K2BaSrI6 (C2/m)

This crystal was built from KSrI3 (Cmcm) by replacing 50% of the Sr by Ba in an ordered pattern.

Method
The geometry is from r2SCAN (our DFT code, 500 eV cutoff) under symmetry constraints. Single-point runs followed with the hybrid HSE06 (VASP). Values from PBEsol (our DFT code) follow a separate relaxation.

Computing times, on virtual CPUs of a shared AMD EPYC server
Method | k-points | One run
r2SCAN (our DFT code) | 5×5×2 | 95 s on 1 CPU
PBEsol (our DFT code) | 5×5×2 | 61 s on 1 CPU
MS-B86bl (VASP) | 5×5×2 | not given
r2SCAN+rVV10+SOC (our DFT code) | 5×5×2 | 50 s on 4 CPUs
B3LYP (our DFT code) | 3×3×1 | 72 s on 1 CPU
HSE06 (VASP) | 3×3×1 | not given
One run is the wall time to compute the 10-atom cell from scratch, at fixed geometry with those k-points, plus any analysis of its bands, orbitals and charges, which differs between methods.

Spin-orbit coupling is left out of the properties listed below, though the crystal holds I. The formation energy's elemental references include the I2 molecule.

Structure
data_K2BaSrI6
_symmetry_space_group_name_H-M 'C2/m'
_symmetry_Int_Tables_number 12
_cell_length_a 15.651
_cell_length_b 4.827
_cell_length_c 12.284
_cell_angle_alpha 90
_cell_angle_beta 92.89
_cell_angle_gamma 90
loop_
_atom_site_label
_atom_site_fract_x
_atom_site_fract_y
_atom_site_fract_z
K1 0.2498 0 0.2709
Ba1 0 0 0
Sr1 0 0 0.5
I1 0.0863 0 0.7472
I2 0.3635 0 0.5553
I3 0.646 0 0.0812

Properties
Property | Method and value
Band gap (eV) | r2SCAN gives 4.08, HSE06 gives 4.65, PBEsol gives 3.51
Formation energy (eV/atom) | r2SCAN gives −2.028, PBEsol gives −1.815
Volume per atom (Å³) | r2SCAN gives 46.34, PBEsol gives 44.12
Bulk modulus (GPa) | PBEsol gives 13
Harmonic-mean electron mass (m_e) | r2SCAN gives 0.783, PBEsol gives 0.737
Harmonic-mean hole mass (m_e) | r2SCAN gives 1.26, PBEsol gives 1.12

In r2SCAN the gap is indirect; the valence edge is mainly I p. MS-B86bl in the program VASP disagrees on the volume per atom, giving 51.22 Å³.

Stability
At 0 K, r2SCAN finds a vibration that is very soft or unstable.